Relaxed structures: Pt2SSe3

One point defect at a time was put into Pt2SSe3: S vacancy; Se vacancy (site 1 of 3); Se vacancy (site 2 of 3). The perfect cell has 24 atoms. Its lattice was held, and the atoms relaxed.

A neutral S vacancy in Pt2SSe3 (P3m1), 24-atom cell, relaxed in PBE+D3(BJ) (VASP):
{"group": "P3m1", "cell": {"a": 7.446, "c": 9.541}, "sites": [["Pt", "1b", "1/3", "2/3", 0.5112], ["Pt", "1b", "1/3", "2/3", 0.9958], ["Pt", "3d", 0.3332, 0.1666, 0.9963], ["Pt", "3d", 0.3394, 0.1697, 0.5066], ["S", "3d", 0.5026, 0.0052, 0.6285], ["Se", "1a", 0, 0, 0.1336], ["Se", "1c", "2/3", "1/3", 0.357], ["Se", "1c", "2/3", "1/3", 0.8592], ["Se", "3d", 0.1639, 0.3277, 0.3814], ["Se", "3d", 0.1653, 0.3306, 0.8586], ["Se", "3d", 0.5012, 0.0024, 0.1328]]}

A neutral Se vacancy (site 1 of 3) in Pt2SSe3 (P3m1), 24-atom cell, relaxed in PBE+D3(BJ) (VASP):
{"group": "P3m1", "cell": {"a": 7.446, "c": 9.541}, "sites": [["Pt", "1c", "2/3", "1/3", 0.5089], ["Pt", "1c", "2/3", "1/3", 0.9953], ["Pt", "3d", 0.1645, 0.329, 0.5115], ["Pt", "3d", 0.1669, 0.3337, 0.9956], ["S", "1b", "1/3", "2/3", 0.6309], ["S", "3d", 0.3257, 0.1629, 0.6248], ["Se", "1a", 0, 0, 0.8594], ["Se", "1b", "1/3", "2/3", 0.1326], ["Se", "3d", 0.0019, 0.501, 0.8589], ["Se", "3d", 0.002, 0.501, 0.3759], ["Se", "3d", 0.3316, 0.1658, 0.1329]]}

A neutral Se vacancy (site 2 of 3) in Pt2SSe3 (P3m1), 24-atom cell, relaxed in PBE+D3(BJ) (VASP):
{"group": "P3m1", "cell": {"a": 7.446, "c": 9.541}, "sites": [["Pt", "1b", "1/3", "2/3", 0.5089], ["Pt", "1b", "1/3", "2/3", 0.9965], ["Pt", "3d", 0.3314, 0.1657, 0.994], ["Pt", "3d", 0.3336, 0.1668, 0.5084], ["S", "1a", 0, 0, 0.6296], ["S", "3d", 0.5011, 0.0023, 0.6298], ["Se", "1c", "2/3", "1/3", 0.3731], ["Se", "1c", "2/3", "1/3", 0.8576], ["Se", "3d", 0.1644, 0.3288, 0.8638], ["Se", "3d", 0.1659, 0.3317, 0.3729], ["Se", "3d", 0.5009, 0.0018, 0.1319]]}
